Relaxed structures: Ag2ClBr

In Ag2ClBr, one Ag atom in 18 (next to 1 Br and 3 Cl) was replaced by Ni, Zn or Au. All runs used one cell of 36 atoms, in which the atoms and the lattice relaxed.

Ni substituting for Ag (next to 1 Br and 3 Cl) in Ag2ClBr (P3m1), 1 in 18, spin-polarized, relaxed in PBEsol (VASP):
{"group": "R3m", "cell": {"a": 12.715, "c": 20.517}, "sites": [["Ag", "3a", 0, 0, 0.5768], ["Ag", "3a", 0, 0, 0.909], ["Ag", "9b", 0.2141, 0.107, 0.0682], ["Ag", "9b", 0.2187, 0.1094, 0.3933], ["Ag", "9b", 0.2217, 0.4434, 0.4], ["Ag", "18c", 0.0032, 0.3343, 0.9078], ["Br", "3a", 0, 0, 0.127], ["Br", "3a", 0, 0, 0.4464], ["Br", "3a", 0, 0, 0.7795], ["Br", "18c", 0.0031, 0.3335, 0.111], ["Cl", "9b", 0.202, 0.101, 0.2695], ["Cl", "9b", 0.2213, 0.4426, 0.276], ["Cl", "9b", 0.2218, 0.4436, 0.6109], ["Ni", "3a", 0, 0, 0.2444]]}

Zn substituting for Ag (next to 1 Br and 3 Cl) in Ag2ClBr (P3m1), 1 in 18, relaxed in PBEsol (VASP):
{"group": "R3m", "cell": {"a": 12.734, "c": 20.749}, "sites": [["Ag", "3a", 0, 0, 0.2469], ["Ag", "3a", 0, 0, 0.5745], ["Ag", "9b", 0.2149, 0.1075, 0.0616], ["Ag", "9b", 0.2204, 0.4409, 0.0702], ["Ag", "9b", 0.222, 0.444, 0.397], ["Ag", "18c", 0.0023, 0.3344, 0.9069], ["Br", "3a", 0, 0, 0.1176], ["Br", "3a", 0, 0, 0.4459], ["Br", "3a", 0, 0, 0.7842], ["Br", "18c", 0.0008, 0.3387, 0.4453], ["Cl", "9b", 0.2017, 0.1009, 0.9376], ["Cl", "9b", 0.2214, 0.4428, 0.9466], ["Cl", "9b", 0.2218, 0.4435, 0.2751], ["Zn", "3a", 0, 0, 0.903]]}
